Relaxed structures: TaPtS4

Hydrostatic pressure was applied to TaPtS4. The atoms and the lattice relaxed at each pressure.

TaPtS4 (P2/m), at 1 GPa, relaxed in PBE+D3(BJ) (GPAW):
{"group": "P2/m", "cell": {"a": 5.387, "b": 3.487, "c": 5.955, "beta": 90.6}, "sites": [["Pt", "1a", 0, 0, 0], ["S", "2m", 0.2668, 0, 0.6726], ["S", "2n", 0.2536, 0.5, 0.1648], ["Ta", "1f", 0, 0.5, 0.5]]}

TaPtS4 (P2/m), at 2 GPa, relaxed in PBE+D3(BJ) (GPAW):
{"group": "P2/m", "cell": {"a": 5.316, "b": 3.475, "c": 5.932, "beta": 90.68}, "sites": [["Pt", "1a", 0, 0, 0], ["S", "2m", 0.2714, 0, 0.6722], ["S", "2n", 0.2573, 0.5, 0.1649], ["Ta", "1f", 0, 0.5, 0.5]]}

TaPtS4 (P2/m), at 3 GPa, relaxed in PBE+D3(BJ) (GPAW):
{"group": "P2/m", "cell": {"a": 5.259, "b": 3.464, "c": 5.911, "beta": 90.75}, "sites": [["Pt", "1a", 0, 0, 0], ["S", "2m", 0.2754, 0, 0.6719], ["S", "2n", 0.2605, 0.5, 0.165], ["Ta", "1f", 0, 0.5, 0.5]]}
